Relaxed structures: In3Ga4As7

In In3Ga4As7, every As atom was replaced by P or Sb. Each began in the structure of In3Ga4As7, and the atoms and the lattice relaxed within its symmetry.

In3Ga4As7 (R3m), relaxed in r2SCAN:
{"group": "R3m", "cell": {"a": 4.141, "c": 71.26}, "sites": [["As", "3a", 0, 0, 0.1064], ["As", "3a", 0, 0, 0.2477], ["As", "3a", 0, 0, 0.3946], ["As", "3a", 0, 0, 0.5357], ["As", "3a", 0, 0, 0.677], ["As", "3a", 0, 0, 0.824], ["As", "3a", 0, 0, 0.9653], ["Ga", "3a", 0, 0, 0.4289], ["Ga", "3a", 0, 0, 0.5702], ["Ga", "3a", 0, 0, 0.8583], ["Ga", "3a", 0, 0, 0.9996], ["In", "3a", 0, 0, 0.1435], ["In", "3a", 0, 0, 0.2848], ["In", "3a", 0, 0, 0.7141]]}

In3Ga4As7 (R3m), relaxed in PBEsol:
{"group": "R3m", "cell": {"a": 4.132, "c": 71.062}, "sites": [["As", "3a", 0, 0, 0.1064], ["As", "3a", 0, 0, 0.2477], ["As", "3a", 0, 0, 0.3946], ["As", "3a", 0, 0, 0.5357], ["As", "3a", 0, 0, 0.677], ["As", "3a", 0, 0, 0.8239], ["As", "3a", 0, 0, 0.9652], ["Ga", "3a", 0, 0, 0.429], ["Ga", "3a", 0, 0, 0.5703], ["Ga", "3a", 0, 0, 0.8583], ["Ga", "3a", 0, 0, 0.9996], ["In", "3a", 0, 0, 0.1434], ["In", "3a", 0, 0, 0.2847], ["In", "3a", 0, 0, 0.7141]]}

In3Ga4P7 (R3m), relaxed in r2SCAN:
{"group": "R3m", "cell": {"a": 3.99, "c": 68.767}, "sites": [["Ga", "3a", 0, 0, 0.4289], ["Ga", "3a", 0, 0, 0.5701], ["Ga", "3a", 0, 0, 0.8583], ["Ga", "3a", 0, 0, 0.9995], ["In", "3a", 0, 0, 0.1435], ["In", "3a", 0, 0, 0.2847], ["In", "3a", 0, 0, 0.7141], ["P", "3a", 0, 0, 0.1064], ["P", "3a", 0, 0, 0.2476], ["P", "3a", 0, 0, 0.3947], ["P", "3a", 0, 0, 0.5357], ["P", "3a", 0, 0, 0.677], ["P", "3a", 0, 0, 0.8241], ["P", "3a", 0, 0, 0.9653]]}

In3Ga4P7 (R3m), relaxed in PBEsol:
{"group": "R3m", "cell": {"a": 3.977, "c": 68.499}, "sites": [["Ga", "3a", 0, 0, 0.0004], ["Ga", "3a", 0, 0, 0.1416], ["Ga", "3a", 0, 0, 0.4298], ["Ga", "3a", 0, 0, 0.571], ["In", "3a", 0, 0, 0.286], ["In", "3a", 0, 0, 0.7153], ["In", "3a", 0, 0, 0.8566], ["P", "3a", 0, 0, 0.0347], ["P", "3a", 0, 0, 0.1759], ["P", "3a", 0, 0, 0.323], ["P", "3a", 0, 0, 0.4643], ["P", "3a", 0, 0, 0.6053], ["P", "3a", 0, 0, 0.7524], ["P", "3a", 0, 0, 0.8936]]}

In3Ga4Sb7 (R3m), relaxed in r2SCAN:
{"group": "R3m", "cell": {"a": 4.466, "c": 76.771}, "sites": [["Ga", "3a", 0, 0, 0.0003], ["Ga", "3a", 0, 0, 0.1418], ["Ga", "3a", 0, 0, 0.4296], ["Ga", "3a", 0, 0, 0.571], ["In", "3a", 0, 0, 0.2859], ["In", "3a", 0, 0, 0.7152], ["In", "3a", 0, 0, 0.8566], ["Sb", "3a", 0, 0, 0.0349], ["Sb", "3a", 0, 0, 0.1764], ["Sb", "3a", 0, 0, 0.3228], ["Sb", "3a", 0, 0, 0.4643], ["Sb", "3a", 0, 0, 0.6056], ["Sb", "3a", 0, 0, 0.7521], ["Sb", "3a", 0, 0, 0.8935]]}

In3Ga4Sb7 (R3m), relaxed in PBEsol:
{"group": "R3m", "cell": {"a": 4.448, "c": 76.347}, "sites": [["Ga", "3a", 0, 0, 0.0003], ["Ga", "3a", 0, 0, 0.1416], ["Ga", "3a", 0, 0, 0.4295], ["Ga", "3a", 0, 0, 0.571], ["In", "3a", 0, 0, 0.286], ["In", "3a", 0, 0, 0.7153], ["In", "3a", 0, 0, 0.8566], ["Sb", "3a", 0, 0, 0.035], ["Sb", "3a", 0, 0, 0.1763], ["Sb", "3a", 0, 0, 0.3228], ["Sb", "3a", 0, 0, 0.4643], ["Sb", "3a", 0, 0, 0.6056], ["Sb", "3a", 0, 0, 0.7522], ["Sb", "3a", 0, 0, 0.8935]]}

In3Ga4P7 (R3m), held on the lattice of In3Ga4As7, relaxed in r2SCAN:
{"group": "R3m", "cell": {"a": 4.141, "c": 71.261}, "sites": [["Ga", "3a", 0, 0, 0.4287], ["Ga", "3a", 0, 0, 0.57], ["Ga", "3a", 0, 0, 0.8581], ["Ga", "3a", 0, 0, 0.9994], ["In", "3a", 0, 0, 0.1437], ["In", "3a", 0, 0, 0.285], ["In", "3a", 0, 0, 0.7143], ["P", "3a", 0, 0, 0.1064], ["P", "3a", 0, 0, 0.2477], ["P", "3a", 0, 0, 0.3946], ["P", "3a", 0, 0, 0.5357], ["P", "3a", 0, 0, 0.6771], ["P", "3a", 0, 0, 0.8239], ["P", "3a", 0, 0, 0.9652]]}

In3Ga4P7 (R3m), held on the lattice of In3Ga4As7, relaxed in PBEsol:
{"group": "R3m", "cell": {"a": 4.132, "c": 71.062}, "sites": [["Ga", "3a", 0, 0, 0.4288], ["Ga", "3a", 0, 0, 0.5701], ["Ga", "3a", 0, 0, 0.8581], ["Ga", "3a", 0, 0, 0.9994], ["In", "3a", 0, 0, 0.1436], ["In", "3a", 0, 0, 0.285], ["In", "3a", 0, 0, 0.7143], ["P", "3a", 0, 0, 0.1064], ["P", "3a", 0, 0, 0.2478], ["P", "3a", 0, 0, 0.3945], ["P", "3a", 0, 0, 0.5357], ["P", "3a", 0, 0, 0.6771], ["P", "3a", 0, 0, 0.8239], ["P", "3a", 0, 0, 0.9652]]}
